Trigonal CoCu3Al6 from first principles

The starting structure is Materials Project mp-1228194.

VASP relaxed the atoms and the lattice in PBE, with PBE PAW potentials (Al, Co, Cu), a 520 eV cutoff, Gaussian smearing of 0.1 eV and 8×8×3 k-points along the computed cell's own vectors. The spins are collinear and spin–orbit coupling is left out, so no moment has an orbital part. An atom's moment is the part within a sphere round it, so the atoms' moments needn't add up to the cell's.

Computing times, on virtual CPUs of a shared Intel Xeon server
Method | k-points | Work | Runs | Total CPU time
PBE (VASP) | 8×8×3 | 1 cell of 10 atoms, relaxed | 6 | 1.8 h
A total includes any relaxation, mostly from another method's geometry, and further runs for band edges, spin states, other properties or references, whose cells and meshes can differ.

The PBE formation energy is against the pure elements, each relaxed by the same method, and has no fitted corrections. In a test on known compounds, such values lay typically 0.05 eV per atom from measured enthalpies, and over 0.18 in one case of ten. It doesn't show whether the crystal is stable against other compounds.

Property | Method and value
Net spin moment of the 10-atom cell | PBE gives 0.00 μB
Formation energy | PBE gives −0.301 eV/atom
Volume | PBE gives 14.59 Å³ per atom

In PBE the state given has no atom with a moment of 0.1 μB or more, and no gap or one of under 0.1 eV. Its spins started with sizes of 2.5 μB on Co. The crystal was first relaxed from a start with parallel spins, and two other patterns of signs were then tried at that geometry. Both ended with much the same moments as the first. An order that wasn't tried may lie lower. The relaxation kept the symmetry of the atoms and their starting spins. Any distortions of under 0.02 Å were then averaged out.

The crystal is trigonal, P3m1 (No. 156), with a = 4.121 Å, c = 9.920 Å. These and the sites are of the conventional cell, and the computed one has 10 atoms.

Element | Site | Position | Spin moment in PBE (μB)
Al | 1a | 0, 0, 0.1888 | 0.00
Al | 1a | 0, 0, 0.6729 | 0.00
Al | 1b | 1/3, 2/3, 0.3288 | 0.00
Al | 1b | 1/3, 2/3, 0.8227 | 0.00
Al | 1c | 2/3, 1/3, 0.0050 | 0.00
Al | 1c | 2/3, 1/3, 0.4724 | 0.00
Co | 1a | 0, 0, 0.4306 | 0.00
Cu | 1a | 0, 0, 0.9256 | 0.00
Cu | 1b | 1/3, 2/3, 0.0769 | 0.00
Cu | 1b | 1/3, 2/3, 0.5764 | 0.00